Relaxed structures: Rb4HCl3

In Rb4HCl3, a fraction x of the Cl atoms was replaced by I. Every composition used one cell of 8 atoms with 3 of these sites, and the atoms and the lattice relaxed.

Rb4HICl2 (Cmmm), relaxed in PBEsol:
{"group": "Cmmm", "cell": {"a": 9.384, "b": 13.182, "c": 4.639}, "sites": [["Cl", "4e", 0.25, 0.25, 0], ["H", "2c", 0, 0.5, 0.5], ["I", "2d", 0, 0, 0.5], ["Rb", "4g", 0.218, 0.5, 0], ["Rb", "4j", 0, 0.2664, 0.5]]}

Rb4HI2Cl (Cmmm), unstable to distortion according to a learned potential, relaxed in PBEsol:
{"group": "Cmmm", "cell": {"a": 9.864, "b": 14.132, "c": 4.895}, "sites": [["Cl", "2d", 0, 0, 0.5], ["H", "2c", 0, 0.5, 0.5], ["I", "4e", 0.25, 0.25, 0], ["Rb", "4g", 0.221, 0, 0], ["Rb", "4j", 0, 0.2961, 0.5]]}

Rb4HI3 (Cmmm), relaxed in PBEsol:
{"group": "Cmmm", "cell": {"a": 10.022, "b": 14.095, "c": 4.996}, "sites": [["H", "2c", 0, 0.5, 0.5], ["I", "2d", 0, 0, 0.5], ["I", "4e", 0.25, 0.25, 0], ["Rb", "4g", 0.2295, 0.5, 0], ["Rb", "4j", 0, 0.2682, 0.5]]}
